Hexagonal Mg2HoCoCu8 from first principles

The starting structure is that of Mg2DyCu9 (P63/mmc), with Dy replaced by Ho, and the Cu on one of its sites replaced by Co.

Method
VASP relaxed the atoms and the lattice in PBE, with PBE PAW potentials (Mg, Co, Cu, Ho_3), a 520 eV cutoff, Gaussian smearing of 0.1 eV and 6×6×2 k-points along the computed cell's own vectors. The spins are collinear and spin–orbit coupling is left out, so no moment has an orbital part. An atom's moment is the part within a sphere round it, so the atoms' moments needn't add up to the cell's.

Computing times, on virtual CPUs of a shared Intel Xeon server
Method | k-points | Work | Runs | Total CPU time
PBE (VASP) | 6×6×2 | 1 cell of 24 atoms, relaxed | 3 | 5.1 h
A total includes any relaxation, mostly from another method's geometry, and further runs for band edges, spin states, other properties or references, whose cells and meshes can differ.

The 4f electrons of Ho are frozen in the core, as in Ho³⁺, so no computed moment includes theirs. By Hund's rules the free ion has 10 μB, from spin and orbit together, and a crystal's field can lower that. The PBE formation energy is against the pure elements, each relaxed by the same method, and has no fitted corrections. In a test on known compounds, such values lay typically 0.05 eV per atom from measured enthalpies, and over 0.18 in one case of ten. It doesn't show whether the crystal is stable against other compounds.

Structure
The crystal is hexagonal (P63/mmc). Its 24-atom cell in extended XYZ format, in Å:
24
Lattice="4.9773 0 0 -2.4886 4.3105 0 0 0 16.2385" pbc="T T T"
Mg 2.489 1.437 0.545
Mg 0 2.874 15.694
Mg 0 2.874 8.664
Mg 2.489 1.437 7.575
Co 2.489 1.437 12.179
Co 0 2.874 4.06
Cu -1.231 3.584 2.019
Cu 1.258 0.726 10.138
Cu 1.231 3.584 6.1
Cu 0 0 12.179
Cu 1.258 0.726 14.22
Cu 3.72 0.726 14.22
Cu 0 1.452 6.1
Cu 0 1.452 2.019
Cu 0 0 0
Cu 2.489 2.858 10.138
Cu 1.231 3.584 2.019
Cu 0 0 8.119
Cu 2.489 2.858 14.22
Cu 3.72 0.726 10.138
Cu -1.231 3.584 6.1
Cu 0 0 4.06
Ho 0 2.874 12.179
Ho 2.489 1.437 4.06

Spin moments in μB, without the 4f electrons of Ho, in the same order of atoms:
PBE: 0.00 0.00 0.00 0.00 0.00 0.00 0.00 0.00 0.00 0.00 0.00 0.00 0.00 0.00 0.00 0.00 0.00 0.00 0.00 0.00 0.00 0.00 0.00 0.00

Results
Net spin moment of the 24-atom cell, without the 4f electrons of Ho: PBE gives 0.00 μB
Formation energy: PBE gives −0.148 eV/atom
Volume: PBE gives 14.52 Å³ per atom

In PBE the state given has no atom with a moment of 0.1 μB or more, and no gap or one of under 0.1 eV. Its spins started with sizes of 2.5 μB on Co. The crystal was first relaxed from a start with parallel spins, and one other pattern of signs was then tried at that geometry. That ended with much the same moments as the first. An order that wasn't tried may lie lower. The relaxation kept the symmetry of the atoms and their starting spins. Any distortions of under 0.02 Å were then averaged out.